Computed properties of WTi3Se5TeS2 (P3m1)

WTi3Se5TeS2 was built from WMo3Se5Te3 (P3m1; itself made from MoSe2 by substitution) by replacing Mo by Ti, then replacing 66.7% of the Te by S in an ordered pattern.

How was it computed?
We optimised the atoms and lattice with plane-wave rVV10 in the DFT code, keeping the symmetry.

Computing times, on virtual CPUs of a shared Intel Xeon (Granite Rapids) server
Method | k-points | One run
rVV10 | 10×10×1 | 2 min on 1 CPU
One run is the wall time to compute the 12-atom cell from scratch, at fixed geometry with those k-points, plus any analysis of its bands, orbitals and charges, which differs between methods.

The density of states is a broadened average over interpolated bands, and can be 20% or more from the value at the Fermi level itself. The formation energy's elemental references include the S8 molecule. The geometry comes from the rVV10 functional, which tends to make lattice constants too large, by up to about 3%.

Where are the atoms?
Trigonal, P3m1 (No. 156), with a = 3.465 Å, c = 25.826 Å
Se 1a (0, 0, 0.3193), 1a (0, 0, 0.9384), 1b (1/3, 2/3, 0.6882), 1a (0, 0, 0.8113), 1b (1/3, 2/3, 0.5612)
Ti 1a (0, 0, 0.1101), 1b (1/3, 2/3, 0.8748), 1a (0, 0, 0.6248)
S 1a (0, 0, 0.4416), 1b (1/3, 2/3, 0.0584)
Te 1b (1/3, 2/3, 0.1878)
W 1b (1/3, 2/3, 0.3842)

What is known of its stability?
Its rVV10 energy of mixing from WTi3Se5Te3 and WTi3Se5S3 in the P3m1 structure is −8 meV/atom.

What does the calculation predict?
Formation energy (eV/atom): rVV10 gives −0.851
Volume per atom (Å³): rVV10 gives 22.38
Density of states within 0.4 eV of E_F (states/eV per atom): rVV10 gives 0.40

It has no band gap in rVV10, and the states at the Fermi level are mainly Ti d.